Relaxed structures: Ru2Si

Hydrostatic pressure was applied to Ru2Si. The atoms and the lattice relaxed at each pressure.

Ru2Si (Fm-3m), relaxed in MS1 (VASP):
{"group": "Fm-3m", "cell": {"a": 5.581}, "sites": [["Ru", "8c", 0.25, 0.25, 0.25], ["Si", "4a", 0, 0, 0]]}

Ru2Si (Fm-3m), relaxed in optB88-vdW (CP2K):
{"group": "Fm-3m", "cell": {"a": 5.641}, "sites": [["Ru", "8c", 0.25, 0.25, 0.25], ["Si", "4a", 0, 0, 0]]}

Ru2Si (Fm-3m), at 4 GPa, relaxed in PBEsol (our DFT code):
{"group": "Fm-3m", "cell": {"a": 5.538}, "sites": [["Ru", "8c", 0.25, 0.25, 0.25], ["Si", "4a", 0, 0, 0]]}

Ru2Si (Fm-3m), at 4 GPa, relaxed in LDA (GPAW):
{"group": "Fm-3m", "cell": {"a": 5.505}, "sites": [["Ru", "8c", 0.25, 0.25, 0.25], ["Si", "4a", 0, 0, 0]]}

Ru2Si (Fm-3m), at 4 GPa, relaxed in MS1 (VASP):
{"group": "Fm-3m", "cell": {"a": 5.551}, "sites": [["Ru", "8c", 0.25, 0.25, 0.25], ["Si", "4a", 0, 0, 0]]}

Ru2Si (Fm-3m), at 4 GPa, relaxed in r2SCAN (our DFT code):
{"group": "Fm-3m", "cell": {"a": 5.557}, "sites": [["Ru", "8c", 0.25, 0.25, 0.25], ["Si", "4a", 0, 0, 0]]}

Ru2Si (Fm-3m), at 4 GPa, relaxed in HSE06 (our DFT code):
{"group": "Fm-3m", "cell": {"a": 5.526}, "sites": [["Ru", "8c", 0.25, 0.25, 0.25], ["Si", "4a", 0, 0, 0]]}

Ru2Si (Fm-3m), at 4 GPa, relaxed in optB88-vdW (CP2K):
{"group": "Fm-3m", "cell": {"a": 5.608}, "sites": [["Ru", "8c", 0.25, 0.25, 0.25], ["Si", "4a", 0, 0, 0]]}

Ru2Si (Fm-3m), at 8 GPa, relaxed in PBEsol (our DFT code):
{"group": "Fm-3m", "cell": {"a": 5.51}, "sites": [["Ru", "8c", 0.25, 0.25, 0.25], ["Si", "4a", 0, 0, 0]]}

Ru2Si (Fm-3m), at 8 GPa, relaxed in LDA (GPAW):
{"group": "Fm-3m", "cell": {"a": 5.478}, "sites": [["Ru", "8c", 0.25, 0.25, 0.25], ["Si", "4a", 0, 0, 0]]}

Ru2Si (Fm-3m), at 8 GPa, relaxed in MS1 (VASP):
{"group": "Fm-3m", "cell": {"a": 5.523}, "sites": [["Ru", "8c", 0.25, 0.25, 0.25], ["Si", "4a", 0, 0, 0]]}

Ru2Si (Fm-3m), at 8 GPa, relaxed in r2SCAN (our DFT code):
{"group": "Fm-3m", "cell": {"a": 5.529}, "sites": [["Ru", "8c", 0.25, 0.25, 0.25], ["Si", "4a", 0, 0, 0]]}

Ru2Si (Fm-3m), at 8 GPa, relaxed in HSE06 (our DFT code):
{"group": "Fm-3m", "cell": {"a": 5.499}, "sites": [["Ru", "8c", 0.25, 0.25, 0.25], ["Si", "4a", 0, 0, 0]]}

Ru2Si (Fm-3m), at 8 GPa, relaxed in optB88-vdW (CP2K):
{"group": "Fm-3m", "cell": {"a": 5.576}, "sites": [["Ru", "8c", 0.25, 0.25, 0.25], ["Si", "4a", 0, 0, 0]]}

Ru2Si (Fm-3m), at 12 GPa, relaxed in PBEsol (our DFT code):
{"group": "Fm-3m", "cell": {"a": 5.484}, "sites": [["Ru", "8c", 0.25, 0.25, 0.25], ["Si", "4a", 0, 0, 0]]}

Ru2Si (Fm-3m), at 12 GPa, relaxed in LDA (GPAW):
{"group": "Fm-3m", "cell": {"a": 5.453}, "sites": [["Ru", "8c", 0.25, 0.25, 0.25], ["Si", "4a", 0, 0, 0]]}

Ru2Si (Fm-3m), at 12 GPa, relaxed in MS1 (VASP):
{"group": "Fm-3m", "cell": {"a": 5.497}, "sites": [["Ru", "8c", 0.25, 0.25, 0.25], ["Si", "4a", 0, 0, 0]]}

Ru2Si (Fm-3m), at 12 GPa, relaxed in r2SCAN (our DFT code):
{"group": "Fm-3m", "cell": {"a": 5.502}, "sites": [["Ru", "8c", 0.25, 0.25, 0.25], ["Si", "4a", 0, 0, 0]]}

Ru2Si (Fm-3m), at 12 GPa, relaxed in HSE06 (our DFT code):
{"group": "Fm-3m", "cell": {"a": 5.474}, "sites": [["Ru", "8c", 0.25, 0.25, 0.25], ["Si", "4a", 0, 0, 0]]}

Ru2Si (Fm-3m), at 12 GPa, relaxed in optB88-vdW (CP2K):
{"group": "Fm-3m", "cell": {"a": 5.547}, "sites": [["Ru", "8c", 0.25, 0.25, 0.25], ["Si", "4a", 0, 0, 0]]}
